Relaxed structures: Sr6SiGeO2

Biaxial strain was applied to Sr6SiGeO2 in the (001) plane. Positive strain is tensile. Indices refer to the conventional cell of the ordered crystal (Pmma). The atoms and the rest of the lattice relaxed, so that the only stress is the imposed one.

Sr6SiGeO2 (Pmma), relaxed in PBE (GPAW):
{"group": "Pmma", "cell": {"a": 10.174, "b": 7.165, "c": 7.204}, "sites": [["Ge", "2f", 0.25, 0.5, 0.5061], ["O", "2b", 0, 0.5, 0], ["O", "2c", 0, 0, 0.5], ["Si", "2e", 0.25, 0, 0.9938], ["Sr", "2e", 0.25, 0, 0.4324], ["Sr", "2f", 0.25, 0.5, 0.0667], ["Sr", "8l", 0.0351, 0.2494, 0.7506]]}

Sr6SiGeO2 (Pmma), +0.8% biaxial strain in the (001) plane, relaxed in PBE (GPAW):
{"group": "Pmma", "cell": {"a": 10.255, "b": 7.222, "c": 7.173}, "sites": [["Ge", "2f", 0.25, 0.5, 0.9914], ["O", "2a", 0, 0, 0], ["O", "2d", 0, 0.5, 0.5], ["Si", "2e", 0.25, 0, 0.5087], ["Sr", "2e", 0.25, 0, 0.0678], ["Sr", "2f", 0.25, 0.5, 0.4331], ["Sr", "8l", 0.0356, 0.2494, 0.7494]]}

Sr6SiGeO2 (Pmma), +1.6% biaxial strain in the (001) plane, relaxed in PBE (GPAW):
{"group": "Pmma", "cell": {"a": 10.337, "b": 7.279, "c": 7.142}, "sites": [["Ge", "2f", 0.25, 0.5, 0.9889], ["O", "2a", 0, 0, 0], ["O", "2d", 0, 0.5, 0.5], ["Si", "2e", 0.25, 0, 0.5114], ["Sr", "2e", 0.25, 0, 0.0683], ["Sr", "2f", 0.25, 0.5, 0.4327], ["Sr", "8l", 0.0362, 0.2494, 0.7494]]}

Sr6SiGeO2 (Pmma), +2.4% biaxial strain in the (001) plane, relaxed in PBE (GPAW):
{"group": "Pmma", "cell": {"a": 10.418, "b": 7.337, "c": 7.113}, "sites": [["Ge", "2f", 0.25, 0.5, 0.9862], ["O", "2a", 0, 0, 0], ["O", "2d", 0, 0.5, 0.5], ["Si", "2e", 0.25, 0, 0.5141], ["Sr", "2e", 0.25, 0, 0.0689], ["Sr", "2f", 0.25, 0.5, 0.4321], ["Sr", "8l", 0.0369, 0.2494, 0.7495]]}

Sr6SiGeO2 (Pmma), +2.4% biaxial strain in the (001) plane, other dimensions held, relaxed in PBE (GPAW):
{"group": "Pmma", "cell": {"a": 10.418, "b": 7.337, "c": 7.204}, "sites": [["Ge", "2f", 0.25, 0.5, 0.9885], ["O", "2a", 0, 0, 0], ["O", "2d", 0, 0.5, 0.5], ["Si", "2e", 0.25, 0, 0.5119], ["Sr", "2e", 0.25, 0, 0.0698], ["Sr", "2f", 0.25, 0.5, 0.4313], ["Sr", "8l", 0.037, 0.2494, 0.7495]]}
